Relaxed structures: Ga2AlN2As

In Ga2AlN2As, one Al atom in 4 was replaced by Mg, Cd or Sn. All runs used one cell of 24 atoms, in which the atoms and the lattice relaxed.

Mg substituting for Al in Ga2AlN2As (P3m1), 1 in 4, relaxed in PBEsol (VASP):
{"group": "P3m1", "cell": {"a": 6.738, "c": 8.737}, "sites": [["Al", "3d", 0.5031, 0.0062, 0.6685], ["As", "1c", "2/3", "1/3", 0.2297], ["As", "3d", 0.1669, 0.3338, 0.2428], ["Ga", "1b", "1/3", "2/3", 0.3922], ["Ga", "1c", "2/3", "1/3", 0.9493], ["Ga", "3d", 0.1656, 0.3311, 0.9546], ["Ga", "3d", 0.341, 0.1705, 0.3884], ["Mg", "1a", 0, 0, 0.6661], ["N", "1a", 0, 0, 0.9041], ["N", "1b", "1/3", "2/3", 0.6127], ["N", "3d", 0.001, 0.5005, 0.8884], ["N", "3d", 0.3551, 0.1776, 0.606]]}

Cd substituting for Al in Ga2AlN2As (P3m1), 1 in 4, relaxed in PBEsol (VASP):
{"group": "P3m1", "cell": {"a": 6.781, "c": 8.777}, "sites": [["Al", "3d", 0.5028, 0.0055, 0.6685], ["As", "1c", "2/3", "1/3", 0.2249], ["As", "3d", 0.1678, 0.3356, 0.2452], ["Cd", "1a", 0, 0, 0.6633], ["Ga", "1b", "1/3", "2/3", 0.3944], ["Ga", "1c", "2/3", "1/3", 0.947], ["Ga", "3d", 0.1666, 0.3331, 0.957], ["Ga", "3d", 0.3446, 0.1723, 0.3856], ["N", "1a", 0, 0, 0.9198], ["N", "1b", "1/3", "2/3", 0.6139], ["N", "3d", 0.0014, 0.5007, 0.8878], ["N", "3d", 0.3712, 0.1856, 0.6014]]}

Sn substituting for Al in Ga2AlN2As (P3m1), 1 in 4, relaxed in PBEsol (VASP):
{"group": "P3m1", "cell": {"a": 6.897, "c": 8.621}, "sites": [["Al", "3d", 0.5025, 0.005, 0.6716], ["As", "1c", "2/3", "1/3", 0.2321], ["As", "3d", 0.1669, 0.3337, 0.2463], ["Ga", "1b", "1/3", "2/3", 0.3875], ["Ga", "1c", "2/3", "1/3", 0.9518], ["Ga", "3d", 0.1683, 0.3366, 0.9592], ["Ga", "3d", 0.3411, 0.1705, 0.3814], ["N", "1a", 0, 0, 0.8976], ["N", "1b", "1/3", "2/3", 0.6137], ["N", "3d", 0.0017, 0.5009, 0.8916], ["N", "3d", 0.3748, 0.1874, 0.6071], ["Sn", "1a", 0, 0, 0.6455]]}
